Relaxed structures: Hg4ZnTe5

In Hg4ZnTe5, one Te atom in 15 (site 5 of 5) was replaced by As or Sb. All runs used one cell of 30 atoms, in which the atoms and the lattice relaxed.

Hg4ZnTe5 (Cm), relaxed in PBE (VASP):
{"group": "Cm", "cell": {"a": 8.035, "b": 4.641, "c": 19.166, "beta": 98.07}, "sites": [["Hg", "2a", 0.0975, 0.5, 0.7917], ["Hg", "2a", 0.3021, 0.5, 0.4063], ["Hg", "2a", 0.4004, 0, 0.2019], ["Hg", "2a", 0.4987, 0.5, 0.9969], ["Te", "2a", 0.0468, 0.5, 0.6403], ["Te", "2a", 0.1532, 0, 0.4596], ["Te", "2a", 0.2518, 0.5, 0.2555], ["Te", "2a", 0.3502, 0, 0.0509], ["Te", "2a", 0.4491, 0.5, 0.8462], ["Zn", "2a", 0.2002, 0, 0.6007]]}

As substituting for Te (site 5 of 5) in Hg4ZnTe5 (Cm), 1 in 15, relaxed in PBE (VASP):
30
Lattice="-6.9249 -3.9981 -0.0404 0.0028 -8.001 -0.0202 2.391 1.3804 18.8279" pbc="T T T"
Hg -4.764 -8.086 0.039
Hg 0.007 -7.792 0.052
Hg -2.124 -4.1 0.052
Te -4.616 -5.328 0.872
As 0.008 -5.331 0.913
Te -2.305 -1.336 0.893
Hg 0.026 -5.32 3.522
Hg -4.597 -5.319 3.721
Hg -2.287 -1.323 3.741
Te -4.629 -10.64 4.712
Te -2.263 -6.642 4.726
Te 0.016 -2.693 4.752
Hg -4.577 -10.644 7.554
Hg -2.265 -6.643 7.569
Hg 0.039 -2.646 7.595
Te -4.579 -7.979 8.589
Te -2.275 -3.981 8.612
Te 0.033 0.019 8.632
Zn -4.555 -7.965 11.268
Zn -2.252 -3.967 11.29
Zn 0.056 0.032 11.31
Te -4.563 -5.302 12.036
Te 0.055 -5.304 12.054
Te -2.256 -1.303 12.056
Hg -2.274 -9.279 14.919
Hg -4.552 -5.332 14.919
Hg 0.098 -5.279 14.938
Te -2.236 -6.626 15.948
Te -4.562 -2.653 15.947
Te 0.039 -2.626 15.967

Sb substituting for Te (site 5 of 5) in Hg4ZnTe5 (Cm), 1 in 15, relaxed in PBE (VASP):
30
Lattice="-6.9544 -4.0151 -0.039 0.0044 -8.0379 -0.0195 2.3981 1.3845 18.9191" pbc="T T T"
Hg -4.678 -8.061 -0.037
Te -4.632 -5.351 0.898
Sb 0.015 -5.352 0.936
Te -2.312 -1.338 0.917
Hg 0.036 -5.34 3.702
Hg -4.618 -5.346 3.763
Hg -2.301 -1.329 3.783
Te -4.623 -10.704 4.781
Te -2.289 -6.682 4.785
Te 0.015 -2.677 4.82
Hg -2.285 -6.679 7.635
Hg -4.588 -2.663 7.649
Hg 0.038 -2.644 7.669
Te -4.606 -8.019 8.638
Te 0.035 -8.009 8.666
Te -2.276 -4.006 8.666
Zn -4.583 -8.007 11.316
Zn 0.051 -8.009 11.343
Zn -2.268 -3.991 11.343
Te -2.271 -9.349 12.078
Te -4.59 -5.333 12.078
Te 0.051 -5.331 12.105
Hg -2.296 -9.321 14.959
Hg -4.578 -5.368 14.959
Hg 0.103 -5.301 14.989
Te -2.243 -6.655 15.981
Te -4.585 -2.681 15.979
Te 0.023 -2.633 15.998
Hg -4.54 -10.56 18.856
Hg 0.182 -2.678 18.895
